Relaxed structures: K2Ca2AsSb

In K2Ca2AsSb, every Sb atom was replaced by P or Bi. Each began in the structure of K2Ca2AsSb, and the atoms and the lattice relaxed within its symmetry.

K2Ca2AsSb (P4mm), relaxed in LAK (VASP):
{"group": "P4mm", "cell": {"a": 5.206, "c": 8.069}, "sites": [["As", "1b", 0.5, 0.5, 0.1959], ["Ca", "2c", 0, 0.5, 0.0126], ["K", "1a", 0, 0, 0.3642], ["K", "1b", 0.5, 0.5, 0.6238], ["Sb", "1a", 0, 0, 0.791]]}

K2Ca2AsSb (P4mm), relaxed in LDA (CP2K):
{"group": "P4mm", "cell": {"a": 5.098, "c": 7.797}, "sites": [["As", "1b", 0.5, 0.5, 0.1942], ["Ca", "2c", 0, 0.5, 0.0119], ["K", "1a", 0, 0, 0.3664], ["K", "1b", 0.5, 0.5, 0.6225], ["Sb", "1a", 0, 0, 0.793]]}

K2Ca2AsP (P4mm), relaxed in LDA (CP2K):
{"group": "P4mm", "cell": {"a": 4.972, "c": 7.381}, "sites": [["As", "1b", 0.5, 0.5, 0.1952], ["Ca", "2c", 0, 0.5, 0.9959], ["K", "1a", 0, 0, 0.3787], ["K", "1b", 0.5, 0.5, 0.6238], ["P", "1a", 0, 0, 0.8106]]}

K2Ca2AsBi (P4mm), relaxed in LAK (VASP):
{"group": "P4mm", "cell": {"a": 5.241, "c": 8.185}, "sites": [["As", "1b", 0.5, 0.5, 0.1966], ["Bi", "1a", 0, 0, 0.786], ["Ca", "2c", 0, 0.5, 0.0168], ["K", "1a", 0, 0, 0.361], ["K", "1b", 0.5, 0.5, 0.6228]]}

K2Ca2AsBi (P4mm), held on the lattice of K2Ca2AsSb, relaxed in PBE (VASP):
{"group": "P4mm", "cell": {"a": 5.235, "c": 8.067}, "sites": [["As", "1b", 0.5, 0.5, 0.1931], ["Bi", "1a", 0, 0, 0.7888], ["Ca", "2c", 0, 0.5, 0.0155], ["K", "1a", 0, 0, 0.3637], ["K", "1b", 0.5, 0.5, 0.6235]]}

K2Ca2AsBi (P4mm), held on the lattice of K2Ca2AsSb, relaxed in LDA (CP2K):
{"group": "P4mm", "cell": {"a": 5.098, "c": 7.797}, "sites": [["As", "1b", 0.5, 0.5, 0.1961], ["Bi", "1a", 0, 0, 0.7878], ["Ca", "2c", 0, 0.5, 0.0154], ["K", "1a", 0, 0, 0.3634], ["K", "1b", 0.5, 0.5, 0.6219]]}
